Relaxed structures: Sn3Ge3N8

One point defect at a time was put into Sn3Ge3N8: Ge vacancy (6-fold site); Sn vacancy; Ge-on-Sn antisite. The perfect cell has 28 atoms. Its lattice was held, and the atoms relaxed.

A neutral Ge vacancy (6-fold site) in Sn3Ge3N8 (R-3m), 28-atom cell, spin-polarized, relaxed in PBEsol (GPAW):
{"group": "R-3m", "cell": {"a": 6.12, "c": 29.925}, "sites": [["Ge", "3b", 0, 0, 0.5], ["Ge", "6c", 0, 0, 0.1862], ["Ge", "6c", 0, 0, 0.3126], ["N", "6c", 0, 0, 0.1222], ["N", "6c", 0, 0, 0.3758], ["N", "18h", 0.0038, 0.5019, 0.3752], ["N", "18h", 0.0179, 0.5089, 0.1263], ["Sn", "18h", 0.0023, 0.5012, 0.7471]]}

A neutral Sn vacancy in Sn3Ge3N8 (R-3m), 28-atom cell, spin-polarized, relaxed in PBEsol (GPAW):
{"group": "C2/m", "cell": {"a": 10.6, "b": 6.12, "c": 10.582, "beta": 109.51}, "sites": [["Ge", "4i", 0.06, 0.5, 0.1934], ["Ge", "4i", 0.068, 0, 0.6883], ["Ge", "4i", 0.2351, 0, 0.2448], ["N", "4i", 0.1254, 0.5, 0.3819], ["N", "4i", 0.1277, 0, 0.3705], ["N", "4i", 0.1353, 0, 0.8744], ["N", "4i", 0.1362, 0.5, 0.869], ["N", "8j", 0.1328, 0.2636, 0.6292], ["N", "8j", 0.1345, 0.2499, 0.1349], ["Sn", "2d", 0, 0.5, 0.5], ["Sn", "4e", 0.25, 0.25, 0], ["Sn", "4f", 0.25, 0.25, 0.5]]}

A neutral Ge-on-Sn antisite in Sn3Ge3N8 (R-3m), 28-atom cell, relaxed in PBEsol (GPAW):
{"group": "C2/m", "cell": {"a": 10.6, "b": 6.12, "c": 10.582, "beta": 109.51}, "sites": [["Ge", "2a", 0, 0, 0], ["Ge", "4i", 0.0596, 0.5, 0.1879], ["Ge", "4i", 0.0633, 0, 0.6937], ["Ge", "4i", 0.2453, 0, 0.2473], ["N", "4i", 0.1208, 0, 0.8848], ["N", "4i", 0.126, 0.5, 0.3786], ["N", "4i", 0.1316, 0, 0.3702], ["N", "4i", 0.1335, 0.5, 0.8707], ["N", "8j", 0.1233, 0.2298, 0.1232], ["N", "8j", 0.1321, 0.2617, 0.6317], ["Sn", "2d", 0, 0.5, 0.5], ["Sn", "4e", 0.25, 0.25, 0], ["Sn", "4f", 0.25, 0.25, 0.5]]}
